Relaxed structures: ScInN2

One point defect at a time was put into ScInN2: N vacancy (site 4 of 6); In vacancy (site 2 of 3). The perfect cell has 36 atoms. Its lattice was held, and the atoms relaxed.

A neutral N vacancy (site 4 of 6) in ScInN2 (P3m1), 36-atom cell, relaxed in r2SCAN (VASP):
{"group": "P31m", "cell": {"a": 5.641, "c": 15.766}, "sites": [["In", "1a", 0, 0, 0.1706], ["In", "1a", 0, 0, 0.6648], ["In", "2b", "1/3", "2/3", 0.1684], ["In", "2b", "1/3", "2/3", 0.667], ["In", "3c", 0, 0.6669, 0.9973], ["N", "1a", 0, 0, 0.9109], ["N", "2b", "1/3", "2/3", 0.4178], ["N", "2b", "1/3", "2/3", 0.9109], ["N", "3c", 0, 0.3315, 0.5794], ["N", "3c", 0, 0.3333, 0.0833], ["N", "3c", 0, 0.6668, 0.7525], ["N", "3c", 0, 0.6683, 0.2559], ["Sc", "3c", 0, 0.333, 0.8318], ["Sc", "3c", 0, 0.3501, 0.3336], ["Sc", "3c", 0, 0.6498, 0.5019]]}

A neutral N vacancy (site 4 of 6) in ScInN2 (P3m1), 36-atom cell, relaxed in PBE (VASP):
{"group": "P31m", "cell": {"a": 5.675, "c": 15.85}, "sites": [["In", "1a", 0, 0, 0.1713], ["In", "1a", 0, 0, 0.6645], ["In", "2b", "1/3", "2/3", 0.1688], ["In", "2b", "1/3", "2/3", 0.667], ["In", "3c", 0, 0.6669, 0.9969], ["N", "1a", 0, 0, 0.9095], ["N", "2b", "1/3", "2/3", 0.4182], ["N", "2b", "1/3", "2/3", 0.9095], ["N", "3c", 0, 0.3312, 0.5781], ["N", "3c", 0, 0.3332, 0.0835], ["N", "3c", 0, 0.6668, 0.7526], ["N", "3c", 0, 0.6685, 0.258], ["Sc", "3c", 0, 0.3329, 0.8316], ["Sc", "3c", 0, 0.3512, 0.3339], ["Sc", "3c", 0, 0.6484, 0.5019]]}

A neutral In vacancy (site 2 of 3) in ScInN2 (P3m1), 36-atom cell, spin-polarized, relaxed in r2SCAN (VASP):
{"group": "P31m", "cell": {"a": 5.641, "c": 15.766}, "sites": [["In", "1a", 0, 0, 0.1705], ["In", "2b", "1/3", "2/3", 0.1703], ["In", "2b", "1/3", "2/3", 0.6651], ["In", "3c", 0, 0.6655, 0.9956], ["N", "1a", 0, 0, 0.4165], ["N", "1a", 0, 0, 0.9121], ["N", "2b", "1/3", "2/3", 0.4153], ["N", "2b", "1/3", "2/3", 0.9127], ["N", "3c", 0, 0.3329, 0.0842], ["N", "3c", 0, 0.3514, 0.5737], ["N", "3c", 0, 0.6489, 0.7568], ["N", "3c", 0, 0.6669, 0.2565], ["Sc", "3c", 0, 0.3243, 0.8252], ["Sc", "3c", 0, 0.3351, 0.3385], ["Sc", "3c", 0, 0.6761, 0.5058]]}

A neutral In vacancy (site 2 of 3) in ScInN2 (P3m1), 36-atom cell, spin-polarized, relaxed in PBE (VASP) (doubtful):
{"group": "P31m", "cell": {"a": 5.675, "c": 15.85}, "sites": [["In", "1a", 0, 0, 0.1711], ["In", "2b", "1/3", "2/3", 0.1709], ["In", "2b", "1/3", "2/3", 0.6648], ["In", "3c", 0, 0.6655, 0.9952], ["N", "1a", 0, 0, 0.4168], ["N", "1a", 0, 0, 0.9112], ["N", "2b", "1/3", "2/3", 0.4152], ["N", "2b", "1/3", "2/3", 0.912], ["N", "3c", 0, 0.3327, 0.0846], ["N", "3c", 0, 0.3507, 0.5725], ["N", "3c", 0, 0.6492, 0.757], ["N", "3c", 0, 0.6669, 0.2581], ["Sc", "3c", 0, 0.3247, 0.8244], ["Sc", "3c", 0, 0.3354, 0.3391], ["Sc", "3c", 0, 0.6761, 0.5057]]}
